Crystal record: InB4P3Sb2 (R3m)

InB4P3Sb2 was modelled from InB4P3As2 (R3m; itself made from BP by substitution) by replacing As by Sb.

How was it computed?
We optimised the atoms and lattice with plane-wave r2SCAN+rVV10 in VASP, keeping the symmetry. For comparison we relaxed it with rev-vdW-DF2 (VASP) and vdW-DF2 (VASP).

Computing times, on virtual CPUs of a shared Intel Xeon server
Method | k-points | One run
r2SCAN+rVV10 (VASP) | 10×10×10 | 3.1 min on 6 CPUs
rev-vdW-DF2 (VASP) | 10×10×10 | 2.6 min on 4 CPUs
vdW-DF2 (VASP) | 10×10×10 | 3 min on 4 CPUs
r2SCAN (VASP) | 10×10×10 | 9.5 min on 2 CPUs
HSE06 (VASP) | 10×10×10 | 2.5 h on 16 CPUs
One run is the wall time to compute the 10-atom cell from scratch, at fixed geometry with those k-points, plus any analysis of its bands, orbitals and charges, which differs between methods. HSE06 (VASP) takes its exact exchange from every second k-point along each axis.

The formation energy's elemental references include orthorhombic P. Optical values are for the mean permittivity over polarisations, from direct transitions, broadened by 0.1 eV or more, and lack excitons, local fields and phonons. They have a k-mesh of their own (14×14×14), which can leave them a few per cent off. In tests on transparent crystals, the index at 589 nm was typically 11% too high in PBEsol and 6% too high in r2SCAN. In tests on known crystals, the index and extinction at 193 nm were typically 0.1 off, and at times 0.6. A method whose gap is too narrow can find absorption in a crystal that is really transparent at that wavelength. vdW-DF2 is the second nonlocal van der Waals functional, made for molecules.

Where are the atoms?
The crystal is trigonal (R3m). Its primitive cell in JSON:
{"lattice_angstrom": [[1.7934, 3.1063, 0.0], [-1.7934, 3.1063, 0.0], [0.0, -2.0709, 14.9819]], "species": ["B", "B", "B", "B", "P", "P", "P", "Sb", "Sb", "In"], "fractional": [[0.9998, 0.9998, 0.9995], [0.6094, 0.6094, 0.8283], [0.7917, 0.7917, 0.3752], [0.3901, 0.3901, 0.1702], [0.9564, 0.9564, 0.8692], [0.5661, 0.5661, 0.6983], [0.3469, 0.3469, 0.0408], [0.1429, 0.1429, 0.4288], [0.7414, 0.7414, 0.2241], [0.2052, 0.2052, 0.6156]]}

What is known of its stability?
In r2SCAN+rVV10 it is unstable against its elements.

What does the calculation predict?
Property | r2SCAN+rVV10 | rev-vdW-DF2 | vdW-DF2
Formation energy (eV/atom) | 0.113 | 0.177 | 0.227
Volume per atom (Å³) | 16.69 | 16.85 | 18.12
Reflectance at 589 nm (%) | 32.8 | 36.2 | n/a
Refractive index at 589 nm | 3.68 | 3.99 | n/a
Extinction coefficient at 193 nm | 2.95 | 2.95 | n/a

It has no band gap in r2SCAN+rVV10.